Crystal record: KLiTa2S6 (Cm)

The starting structure is that of KNbO3 (R3m), with half of the K replaced by Li and Nb replaced by Ta and O replaced by S in one ordered arrangement.

How was it computed?
Structure relaxed by PBEsol in the program VASP. Also run on that structure: rSCAN (VASP). Relaxed separately: the machine-learned potential PET-OMAD-S.

Computing times, on virtual CPUs of a shared server
Method | k-points | One run
PBEsol (VASP) | 6×6×3 | 4 min on 1 CPU
rSCAN (VASP) | 6×6×3 | 4.8 min on 2 CPUs
PET-OMAD-S | n/a | under 1 s on 1 CPU
One run is the wall time to compute the 10-atom cell from scratch, at fixed geometry with those k-points, plus any analysis of its bands, orbitals and charges, which differs between methods.

A machine-learned potential finds that this structure, once disturbed, distorts and gains at least 85 meV per atom. The density of states is a broadened average over interpolated bands, and can be 20% or more from the value at the Fermi level itself. The orbitals' densities at the program's own Fermi level add up to more than the PBEsol density of states. Two such values in three are over 10% too low, and some by half. The formation energy's elemental references include the S8 molecule.

Where are the atoms?
The crystal is monoclinic (Cm). Its primitive cell in extended XYZ format, in Å:
10
Lattice="3.5515 -3.4108 0.006 3.5515 3.4108 0.006 -0.0231 0 9.316" pbc="T T T"
Li 0.595 0 8.989
S 5.059 1.741 7.182
S 5.059 -1.741 7.182
S 3.041 0 4.828
S 5.061 1.741 2.455
S 5.061 -1.741 2.455
S 2.977 0 0.153
K 6.848 0 4.743
Ta 3.632 0 7.162
Ta 3.654 0 2.492

What does the calculation predict?
Band gap (eV): PBEsol gives 0.00, rSCAN gives 0.18
Formation energy (eV/atom): PBEsol gives −0.920, PET-OMAD-S gives −0.952
Volume per atom (Å³): PBEsol gives 22.57, PET-OMAD-S gives 22.50
Density of states at E_F (states/eV per atom): PBEsol gives 0.03

It has no band gap in PBEsol, and the states at the Fermi level are mainly S p and Ta d.

What is known of its stability?
At 0 K, PET-OMAD-S finds it unstable, with imaginary vibration at the zone centre (down to 79i cm⁻¹).